Crystal record: V3NbRu2 (P4/mmm)

This crystal was built from V3WRu2 (P4/mmm) by replacing W by Nb.

r2SCAN: meta-GGA DFT, gave the structure
PBEsol: plane-wave DFT, relaxed for itself

Computing times, on virtual CPUs of a shared Intel Xeon server
Method | k-points | One run
r2SCAN | 12×12×4 | 64 s on 1 CPU
PBEsol | 12×12×4 | 46 s on 1 CPU
r2SCAN+SOC | 12×12×4 | 92 s on 1 CPU
HSE06 | 10×10×3 | 51 s on 4 CPUs
One run is the wall time to compute the 6-atom cell from scratch, at fixed geometry with those k-points, plus any analysis of its bands, orbitals and charges, which differs between methods.

The plasma energy is the unscreened one, from the bands' slopes on the Fermi surface, which was sampled on a fine grid of its own, and not on the k-mesh. It is not the plasmon's energy, which is shifted by transitions between bands. Among metals that have been measured, Drude fits to optical data mostly come within 10% of such values for simple and noble metals. They are up to about 40% lower for transition metals and their compounds, and lower still for strongly correlated ones. The mean over directions is a root mean square. The resistivity is only the part that phonons cause in a perfect, ordered crystal, by the Boltzmann equation with harmonic phonons and no thermal expansion. In tests, half of 74 compounds measured 1.1 to 2 times r2SCAN's value, or 1.2 to 2.1 times PBEsol's, in part from their defects. A quarter measured more, carbides often several times as much, and a few about a third less than was computed. The mean over directions is the inverse of the mean conductivity, and is near a polycrystal's value.

Property | r2SCAN | PBEsol
Formation energy (eV/atom) | −0.238 | −0.186
Volume per atom (Å³) | 14.07 | 13.79
Resistivity from phonons at 300 K (mean over directions), in μΩ cm | 47.0 | 44.6
Drude plasma energy (mean over directions), in eV | 4.17 | 4.34

It has no band gap in r2SCAN, and the states at the Fermi level are mainly V d. It has none in HSE06 either.

At 0 K, r2SCAN finds no imaginary vibration in a supercell of 192 atoms.

The crystal is tetragonal (P4/mmm). Its primitive cell in extended XYZ format, in Å:
6
Lattice="3.0254 0 0 0 3.0254 0 0 0 9.2204" pbc="T T T"
V 0 0 0
V 0 0 3.012
V 0 0 6.209
Ru 1.513 1.513 1.489
Ru 1.513 1.513 7.732
Nb 1.513 1.513 4.61